Relaxed structures: Ca2Cu4Zn3Al

In Ca2Cu4Zn3Al, one Al atom in 4 was replaced by Ga or Pb. All runs used one cell of 40 atoms, in which the atoms and the lattice relaxed.

Ca2Cu4Zn3Al (P-4m2), relaxed in r2SCAN:
{"group": "P-4m2", "cell": {"a": 4.083, "c": 10.414}, "sites": [["Al", "1d", 0, 0, 0.5], ["Ca", "2g", 0, 0.5, 0.7552], ["Cu", "1a", 0, 0, 0], ["Cu", "1b", 0.5, 0.5, 0], ["Cu", "2g", 0, 0.5, 0.3621], ["Zn", "1c", 0.5, 0.5, 0.5], ["Zn", "2g", 0, 0.5, 0.1269]]}

Ca2Cu4Zn3Al (P-4m2), relaxed in PBEsol:
{"group": "P-4m2", "cell": {"a": 4.014, "c": 10.547}, "sites": [["Al", "1d", 0, 0, 0.5], ["Ca", "2g", 0, 0.5, 0.7538], ["Cu", "1a", 0, 0, 0], ["Cu", "1b", 0.5, 0.5, 0], ["Cu", "2g", 0, 0.5, 0.3606], ["Zn", "1c", 0.5, 0.5, 0.5], ["Zn", "2g", 0, 0.5, 0.1302]]}

Ca2Cu4Zn3Al (P-4m2), relaxed in r2SCAN+rVV10:
{"group": "P-4m2", "cell": {"a": 4.056, "c": 10.415}, "sites": [["Al", "1d", 0, 0, 0.5], ["Ca", "2g", 0, 0.5, 0.7551], ["Cu", "1a", 0, 0, 0], ["Cu", "1b", 0.5, 0.5, 0], ["Cu", "2g", 0, 0.5, 0.3614], ["Zn", "1c", 0.5, 0.5, 0.5], ["Zn", "2g", 0, 0.5, 0.1275]]}

Ca2Cu4Zn3Al (P-4m2), relaxed in HISS:
{"group": "P-4m2", "cell": {"a": 4.149, "c": 10.546}, "sites": [["Al", "1d", 0, 0, 0.5], ["Ca", "2g", 0, 0.5, 0.7539], ["Cu", "1a", 0, 0, 0], ["Cu", "1b", 0.5, 0.5, 0], ["Cu", "2g", 0, 0.5, 0.362], ["Zn", "1c", 0.5, 0.5, 0.5], ["Zn", "2g", 0, 0.5, 0.1262]]}

Ca2Cu4Zn3Al (P-4m2), relaxed in HSE06 (doubtful: the cells may differ in a second way, such as a distortion that only some of them made, so their differences needn't come from the stated change):
{"group": "P-4m2", "cell": {"a": 4.079, "c": 10.899}, "sites": [["Al", "1d", 0, 0, 0.5], ["Ca", "2g", 0, 0.5, 0.7487], ["Cu", "1a", 0, 0, 0], ["Cu", "1b", 0.5, 0.5, 0], ["Cu", "2g", 0, 0.5, 0.3612], ["Zn", "1c", 0.5, 0.5, 0.5], ["Zn", "2g", 0, 0.5, 0.1319]]}

Ga substituting for Al in Ca2Cu4Zn3Al (P-4m2), 1 in 4, relaxed in r2SCAN:
{"group": "I-4m2", "cell": {"a": 8.212, "c": 20.599}, "sites": [["Al", "2b", 0, 0, 0.5], ["Al", "4f", 0, 0.5, 0.0001], ["Ca", "8i", 0, 0.2491, 0.1269], ["Ca", "8i", 0, 0.2504, 0.6278], ["Cu", "2c", 0, 0.5, 0.25], ["Cu", "2d", 0, 0.5, 0.75], ["Cu", "4e", 0, 0, 0.2497], ["Cu", "8h", 0.2497, 0.2503, 0.75], ["Cu", "8i", 0, 0.2498, 0.9323], ["Cu", "8i", 0, 0.2501, 0.4312], ["Ga", "2a", 0, 0, 0], ["Zn", "8g", 0.2479, 0.2479, 0.5], ["Zn", "8i", 0, 0.25, 0.313], ["Zn", "8i", 0, 0.2501, 0.8135]]}

Ga substituting for Al in Ca2Cu4Zn3Al (P-4m2), 1 in 4, relaxed in PBEsol:
{"group": "I-4m2", "cell": {"a": 8.038, "c": 21.028}, "sites": [["Al", "2b", 0, 0, 0.5], ["Al", "4f", 0, 0.5, 0.5001], ["Ca", "8i", 0, 0.2495, 0.1265], ["Ca", "8i", 0, 0.2504, 0.6272], ["Cu", "2c", 0, 0.5, 0.25], ["Cu", "2d", 0, 0.5, 0.75], ["Cu", "4e", 0, 0, 0.2498], ["Cu", "8h", 0.2498, 0.2502, 0.75], ["Cu", "8i", 0, 0.2497, 0.9308], ["Cu", "8i", 0, 0.2502, 0.4301], ["Ga", "2a", 0, 0, 0], ["Zn", "8g", 0.2487, 0.2487, 0.5], ["Zn", "8i", 0, 0.25, 0.8151], ["Zn", "8i", 0, 0.2501, 0.3148]]}

Ga substituting for Al in Ca2Cu4Zn3Al (P-4m2), 1 in 4, relaxed in r2SCAN+rVV10:
{"group": "I-4m2", "cell": {"a": 8.151, "c": 20.627}, "sites": [["Al", "2b", 0, 0, 0.5], ["Al", "4f", 0, 0.5, 0.5], ["Ca", "8i", 0, 0.2492, 0.1268], ["Ca", "8i", 0, 0.2504, 0.6276], ["Cu", "2c", 0, 0.5, 0.25], ["Cu", "2d", 0, 0.5, 0.75], ["Cu", "4e", 0, 0, 0.2497], ["Cu", "8h", 0.2497, 0.2503, 0.75], ["Cu", "8i", 0, 0.2496, 0.9318], ["Cu", "8i", 0, 0.2501, 0.4308], ["Ga", "2a", 0, 0, 0], ["Zn", "8g", 0.2482, 0.2482, 0.5], ["Zn", "8i", 0, 0.25, 0.3133], ["Zn", "8i", 0, 0.25, 0.8138]]}

Ga substituting for Al in Ca2Cu4Zn3Al (P-4m2), 1 in 4, relaxed in HSE06 (doubtful: the cells may differ in a second way, such as a distortion that only some of them made, so their differences needn't come from the stated change):
{"group": "I-4m2", "cell": {"a": 8.372, "c": 20.796}, "sites": [["Al", "2b", 0, 0, 0.5], ["Al", "4f", 0, 0.5, 0.0001], ["Ca", "8i", 0, 0.2491, 0.1262], ["Ca", "8i", 0, 0.2502, 0.627], ["Cu", "2c", 0, 0.5, 0.25], ["Cu", "2d", 0, 0.5, 0.75], ["Cu", "4e", 0, 0, 0.2497], ["Cu", "8h", 0.2498, 0.2502, 0.75], ["Cu", "8i", 0, 0.2501, 0.4319], ["Cu", "8i", 0, 0.2504, 0.9327], ["Ga", "2a", 0, 0, 0], ["Zn", "8g", 0.2482, 0.2482, 0.5], ["Zn", "8i", 0, 0.25, 0.3131], ["Zn", "8i", 0, 0.2501, 0.8135]]}

Pb substituting for Al in Ca2Cu4Zn3Al (P-4m2), 1 in 4, relaxed in r2SCAN:
{"group": "I-4m2", "cell": {"a": 8.328, "c": 20.411}, "sites": [["Al", "2b", 0, 0, 0.5], ["Al", "4f", 0, 0.5, 0.0018], ["Ca", "8i", 0, 0.2497, 0.6282], ["Ca", "8i", 0, 0.2514, 0.1291], ["Cu", "2c", 0, 0.5, 0.25], ["Cu", "2d", 0, 0.5, 0.75], ["Cu", "4e", 0, 0, 0.2499], ["Cu", "8h", 0.2492, 0.2508, 0.25], ["Cu", "8i", 0, 0.2497, 0.4312], ["Cu", "8i", 0, 0.2655, 0.9295], ["Pb", "2a", 0, 0, 0], ["Zn", "8g", 0.2435, 0.2435, 0.5], ["Zn", "8i", 0, 0.2495, 0.3122], ["Zn", "8i", 0, 0.2502, 0.8114]]}

Pb substituting for Al in Ca2Cu4Zn3Al (P-4m2), 1 in 4, relaxed in PBEsol:
{"group": "I-4m2", "cell": {"a": 8.099, "c": 21.088}, "sites": [["Al", "2b", 0, 0, 0.5], ["Al", "4f", 0, 0.5, 0.0024], ["Ca", "8i", 0, 0.2486, 0.6288], ["Ca", "8i", 0, 0.2507, 0.129], ["Cu", "2c", 0, 0.5, 0.25], ["Cu", "2d", 0, 0.5, 0.75], ["Cu", "4e", 0, 0, 0.2497], ["Cu", "8h", 0.2496, 0.2504, 0.25], ["Cu", "8i", 0, 0.2492, 0.4287], ["Cu", "8i", 0, 0.2674, 0.9276], ["Pb", "2a", 0, 0, 0], ["Zn", "8g", 0.2426, 0.2426, 0.5], ["Zn", "8i", 0, 0.2498, 0.3137], ["Zn", "8i", 0, 0.2502, 0.8133]]}

Pb substituting for Al in Ca2Cu4Zn3Al (P-4m2), 1 in 4, relaxed in r2SCAN+rVV10:
{"group": "I-4m2", "cell": {"a": 8.272, "c": 20.403}, "sites": [["Al", "2b", 0, 0, 0.5], ["Al", "4f", 0, 0.5, 0.002], ["Ca", "8i", 0, 0.2496, 0.6283], ["Ca", "8i", 0, 0.2511, 0.1291], ["Cu", "2c", 0, 0.5, 0.25], ["Cu", "2d", 0, 0.5, 0.75], ["Cu", "4e", 0, 0, 0.2499], ["Cu", "8h", 0.2493, 0.2507, 0.25], ["Cu", "8i", 0, 0.2495, 0.4307], ["Cu", "8i", 0, 0.2655, 0.9292], ["Pb", "2a", 0, 0, 0], ["Zn", "8g", 0.2435, 0.2435, 0.5], ["Zn", "8i", 0, 0.2495, 0.3124], ["Zn", "8i", 0, 0.2502, 0.8115]]}

Pb substituting for Al in Ca2Cu4Zn3Al (P-4m2), 1 in 4, relaxed in HISS:
{"group": "I-4m2", "cell": {"a": 8.496, "c": 20.493}, "sites": [["Al", "2b", 0, 0, 0.5], ["Al", "4f", 0, 0.5, 0.0017], ["Ca", "8i", 0, 0.2498, 0.6275], ["Ca", "8i", 0, 0.2512, 0.1283], ["Cu", "2c", 0, 0.5, 0.25], ["Cu", "2d", 0, 0.5, 0.75], ["Cu", "4e", 0, 0, 0.2502], ["Cu", "8h", 0.2488, 0.2512, 0.25], ["Cu", "8i", 0, 0.2501, 0.4325], ["Cu", "8i", 0, 0.2644, 0.9303], ["Pb", "2a", 0, 0, 0], ["Zn", "8g", 0.2446, 0.2446, 0.5], ["Zn", "8i", 0, 0.2496, 0.3122], ["Zn", "8i", 0, 0.2502, 0.8107]]}

Pb substituting for Al in Ca2Cu4Zn3Al (P-4m2), 1 in 4, relaxed in HSE06 (doubtful: the cells may differ in a second way, such as a distortion that only some of them made, so their differences needn't come from the stated change):
{"group": "I-4m2", "cell": {"a": 8.485, "c": 20.589}, "sites": [["Al", "2b", 0, 0, 0.5], ["Al", "4f", 0, 0.5, 0.002], ["Ca", "8i", 0, 0.2497, 0.6274], ["Ca", "8i", 0, 0.2514, 0.1283], ["Cu", "2c", 0, 0.5, 0.25], ["Cu", "2d", 0, 0.5, 0.75], ["Cu", "4e", 0, 0, 0.2501], ["Cu", "8h", 0.249, 0.251, 0.25], ["Cu", "8i", 0, 0.2498, 0.4323], ["Cu", "8i", 0, 0.2654, 0.9303], ["Pb", "2a", 0, 0, 0], ["Zn", "8g", 0.2445, 0.2445, 0.5], ["Zn", "8i", 0, 0.2495, 0.3126], ["Zn", "8i", 0, 0.2501, 0.8114]]}
